Relaxed structures: AlGaSnBi2

The Al and Ga atoms of AlGaSnBi2 were arranged in different patterns on the sites that they share. All patterns used one cell of 10 atoms with 4 of these sites, and the atoms and the lattice relaxed.

AlGaSnBi2 (P4/nmm), relaxed in PBEsol (VASP):
{"group": "P4/nmm", "origin": 2, "cell": {"a": 3.883, "c": 16.993}, "sites": [["Al", "2a", 0.25, 0.75, 0], ["Bi", "2c", 0.25, 0.25, 0.6455], ["Bi", "2c", 0.25, 0.25, 0.8611], ["Ga", "2b", 0.25, 0.75, 0.5], ["Sn", "2c", 0.25, 0.25, 0.2502]]}

AlGaSnBi2 (P4/nmm), relaxed in AM05 (SIESTA):
{"group": "P4/nmm", "origin": 2, "cell": {"a": 3.853, "c": 17.535}, "sites": [["Al", "2a", 0.25, 0.75, 0], ["Bi", "2c", 0.25, 0.25, 0.6463], ["Bi", "2c", 0.25, 0.25, 0.8642], ["Ga", "2b", 0.25, 0.75, 0.5], ["Sn", "2c", 0.25, 0.25, 0.2489]]}

AlGaSnBi2 (P42/mmc), unstable to distortion according to a learned potential, relaxed in AM05 (SIESTA):
{"group": "P4_2/mmc", "cell": {"a": 3.832, "c": 17.586}, "sites": [["Al", "2e", 0, 0, 0.25], ["Bi", "4i", 0, 0.5, 0.3913], ["Ga", "2f", 0.5, 0.5, 0.25], ["Sn", "2c", 0, 0.5, 0]]}

AlGaSnBi2 (I-4m2), relaxed in PBEsol (VASP):
{"group": "I-4m2", "cell": {"a": 3.804, "c": 17.586}, "sites": [["Al", "2c", 0, 0.5, 0.25], ["Bi", "4e", 0, 0, 0.3933], ["Ga", "2d", 0, 0.5, 0.75], ["Sn", "2a", 0, 0, 0]]}

AlGaSnBi2 (I-4m2), relaxed in AM05 (SIESTA):
{"group": "I-4m2", "cell": {"a": 3.825, "c": 17.644}, "sites": [["Al", "2c", 0, 0.5, 0.25], ["Bi", "4e", 0, 0, 0.3914], ["Ga", "2d", 0, 0.5, 0.75], ["Sn", "2a", 0, 0, 0]]}
